Relaxed structures: LaSe2

In LaSe2, every Se atom was replaced by S or Te. Each began in the structure of LaSe2, and the atoms and the lattice relaxed within its symmetry.

LaSe2 (C2/m), relaxed in LDA (Quantum ESPRESSO):
{"group": "C2/m", "cell": {"a": 8.17, "b": 5.319, "c": 7.774, "beta": 99.35}, "sites": [["La", "4i", 0.2093, 0, 0.2359], ["Se", "4i", 0.0972, 0.5, 0.3945], ["Se", "4i", 0.1563, 0, 0.8501]]}

LaS2 (C2/m), relaxed in LDA (Quantum ESPRESSO):
{"group": "C2/m", "cell": {"a": 7.885, "b": 5.042, "c": 7.412, "beta": 98.38}, "sites": [["La", "4i", 0.2032, 0, 0.2352], ["S", "4i", 0.0888, 0.5, 0.4046], ["S", "4i", 0.1575, 0, 0.8485]]}

LaTe2 (C2/m), relaxed in r2SCAN (our DFT code):
{"group": "C2/m", "cell": {"a": 9.143, "b": 5.805, "c": 8.597, "beta": 100.37}, "sites": [["La", "4i", 0.2127, 0, 0.2358], ["Te", "4i", 0.1024, 0.5, 0.3922], ["Te", "4i", 0.1496, 0, 0.8513]]}

LaTe2 (C2/m), relaxed in PBEsol (our DFT code):
{"group": "C2/m", "cell": {"a": 8.938, "b": 5.74, "c": 8.459, "beta": 100.42}, "sites": [["La", "4i", 0.2163, 0, 0.2376], ["Te", "4i", 0.1033, 0.5, 0.3876], ["Te", "4i", 0.149, 0, 0.8519]]}

LaTe2 (C2/m), relaxed in LDA (Quantum ESPRESSO):
{"group": "C2/m", "cell": {"a": 8.873, "b": 5.699, "c": 8.384, "beta": 100.47}, "sites": [["La", "4i", 0.2167, 0, 0.2382], ["Te", "4i", 0.1035, 0.5, 0.3864], ["Te", "4i", 0.1487, 0, 0.8519]]}

LaS2 (C2/m), held on the lattice of LaSe2, relaxed in r2SCAN (our DFT code):
{"group": "C2/m", "cell": {"a": 8.397, "b": 5.393, "c": 7.998, "beta": 99.34}, "sites": [["La", "4i", 0.2033, 0, 0.2275], ["S", "4i", 0.0888, 0.5, 0.4184], ["S", "4i", 0.1546, 0, 0.8544]]}

LaS2 (C2/m), held on the lattice of LaSe2, relaxed in PBEsol (our DFT code):
{"group": "C2/m", "cell": {"a": 8.222, "b": 5.362, "c": 7.848, "beta": 99.25}, "sites": [["La", "4i", 0.2054, 0, 0.2292], ["S", "4i", 0.0882, 0.5, 0.4124], ["S", "4i", 0.1571, 0, 0.8528]]}

LaS2 (C2/m), held on the lattice of LaSe2, relaxed in LDA (Quantum ESPRESSO):
{"group": "C2/m", "cell": {"a": 8.171, "b": 5.32, "c": 7.771, "beta": 99.34}, "sites": [["La", "4i", 0.2048, 0, 0.2302], ["S", "4i", 0.0881, 0.5, 0.4111], ["S", "4i", 0.1577, 0, 0.8516]]}
